Relaxed structures: Cd8SSe2Te5

One point defect at a time was put into Cd8SSe2Te5: Cd vacancy (next to 2 Se and 2 Te); Se-on-Te antisite (site 1 of 3). The perfect cell has 32 atoms. Its lattice was held, and the atoms relaxed.

A neutral Cd vacancy (next to 2 Se and 2 Te) in Cd8SSe2Te5 (Pmm2), 32-atom cell, spin-polarized, relaxed in r2SCAN (VASP):
31
Lattice="-4.5109 0 -6.335 4.5109 0 -6.335 0 -18.0609 0" pbc="T T T"
Cd 0 -0.076 -12.559
Te 0 -15.718 -11.089
Te 0 -11.191 -11.1
Te 0 -6.807 -11.036
Te 0 -2.413 -11.03
Cd -2.272 -15.651 -9.404
Cd 2.272 -15.651 -9.404
Cd -2.259 -11.079 -9.392
Cd 2.259 -11.079 -9.392
Cd -2.313 -6.764 -9.364
Cd 2.313 -6.764 -9.364
Cd -2.319 -2.613 -9.392
Cd 2.319 -2.613 -9.392
Te -2.278 -0.08 -7.968
Te 2.278 -0.08 -7.968
Se -2.259 -13.391 -7.941
Se 2.259 -13.391 -7.941
S -2.275 -8.954 -7.923
S 2.275 -8.954 -7.923
Se -2.179 -4.662 -7.761
Se 2.179 -4.662 -7.761
Cd 0 -8.794 -6.598
Cd 0 -13.443 -6.442
Cd 0 -0.264 -6.278
Te 0 -2.768 -4.86
Te 0 -15.805 -4.811
Te 0 -11.078 -4.804
Te 0 -6.501 -4.848
Cd 0 -8.949 -0.195
Cd 0 -4.607 -0.213
Cd 0 -13.46 -0.123

A neutral Cd vacancy (next to 2 Se and 2 Te) in Cd8SSe2Te5 (Pmm2), 32-atom cell, spin-polarized, relaxed in PBEsol (VASP):
31
Lattice="-4.4684 0 -6.2797 4.4684 0 -6.2797 0 -17.8905 0" pbc="T T T"
Cd 0 -0.088 -12.449
Te 0 -15.578 -10.989
Te 0 -11.077 -10.997
Te 0 -6.728 -10.93
Te 0 -2.401 -10.924
Cd -2.253 -15.513 -9.319
Cd 2.253 -15.513 -9.319
Cd -2.24 -10.965 -9.304
Cd 2.24 -10.965 -9.304
Cd -2.316 -6.687 -9.288
Cd 2.316 -6.687 -9.288
Se -2.238 -13.268 -7.87
Se 2.238 -13.268 -7.87
Te -2.26 -0.094 -7.904
Te 2.26 -0.094 -7.904
S -2.254 -8.858 -7.849
S 2.254 -8.858 -7.849
Se -2.128 -4.613 -7.671
Se 2.128 -4.613 -7.671
Cd 0 -8.689 -6.52
Cd 0 -13.319 -6.376
Cd 0 -0.278 -6.23
Te 0 -2.783 -4.862
Te 0 -15.672 -4.771
Te 0 -10.972 -4.759
Te 0 -6.391 -4.828
Cd -2.141 -2.602 -3.048
Cd 2.141 -2.602 -3.048
Cd 0 -8.849 -0.19
Cd 0 -4.563 -0.229
Cd 0 -13.331 -0.112

A neutral Se-on-Te antisite (site 1 of 3) in Cd8SSe2Te5 (Pmm2), 32-atom cell, relaxed in r2SCAN (VASP):
32
Lattice="-4.5109 0 -6.335 4.5109 0 -6.335 0 -18.0609 0" pbc="T T T"
Cd 0 -17.907 -12.557
Se 0 -15.68 -11.078
Te 0 -11.277 -11.097
Te 0 -6.849 -11.096
Te 0 -2.28 -11.085
Cd -2.163 -15.618 -9.496
Cd 2.163 -15.618 -9.496
Cd -2.258 -11.166 -9.387
Cd 2.258 -11.166 -9.387
Cd -2.256 -6.928 -9.389
Cd 2.256 -6.928 -9.389
Cd -2.253 -2.424 -9.391
Cd 2.253 -2.424 -9.391
Te -2.263 -18.016 -7.938
Te 2.263 -18.016 -7.938
Se -2.262 -13.444 -7.924
Se 2.262 -13.444 -7.924
S -2.257 -9.047 -7.903
S 2.257 -9.047 -7.903
Se -2.258 -4.657 -7.913
Se 2.258 -4.657 -7.913
Cd 0 -9.042 -6.557
Cd 0 -13.485 -6.473
Cd 0 -4.588 -6.451
Cd 0 -18.053 -6.271
Te 0 -11.227 -4.76
Te 0 -6.855 -4.757
Te 0 -15.696 -4.737
Te 0 -2.355 -4.739
Cd 0 -9.061 -0.207
Cd 0 -13.59 -0.086
Cd 0 -4.552 -0.099

A neutral Se-on-Te antisite (site 1 of 3) in Cd8SSe2Te5 (Pmm2), 32-atom cell, relaxed in PBEsol (VASP):
32
Lattice="-4.4684 0 -6.2797 4.4684 0 -6.2797 0 -17.8905 0" pbc="T T T"
Cd 0 -17.737 -12.45
Se 0 -15.533 -10.98
Te 0 -11.168 -11.001
Te 0 -6.782 -11
Te 0 -2.253 -10.988
Cd -2.145 -15.474 -9.411
Cd 2.145 -15.474 -9.411
Cd -2.236 -11.057 -9.308
Cd 2.236 -11.057 -9.308
Cd -2.234 -6.865 -9.309
Cd 2.234 -6.865 -9.309
Cd -2.231 -2.403 -9.31
Cd 2.231 -2.403 -9.31
Te -2.242 -17.849 -7.87
Te 2.242 -17.849 -7.87
Se -2.241 -13.315 -7.855
Se 2.241 -13.315 -7.855
S -2.236 -8.961 -7.832
S 2.236 -8.961 -7.832
Se -2.237 -4.616 -7.843
Se 2.237 -4.616 -7.843
Cd 0 -8.957 -6.5
Cd 0 -13.359 -6.412
Cd 0 -4.544 -6.392
Cd 0 -17.884 -6.219
Te 0 -15.553 -4.695
Te 0 -11.122 -4.719
Te 0 -6.791 -4.716
Te 0 -2.33 -4.697
Cd 0 -8.973 -0.207
Cd 0 -13.458 -0.083
Cd 0 -4.505 -0.094
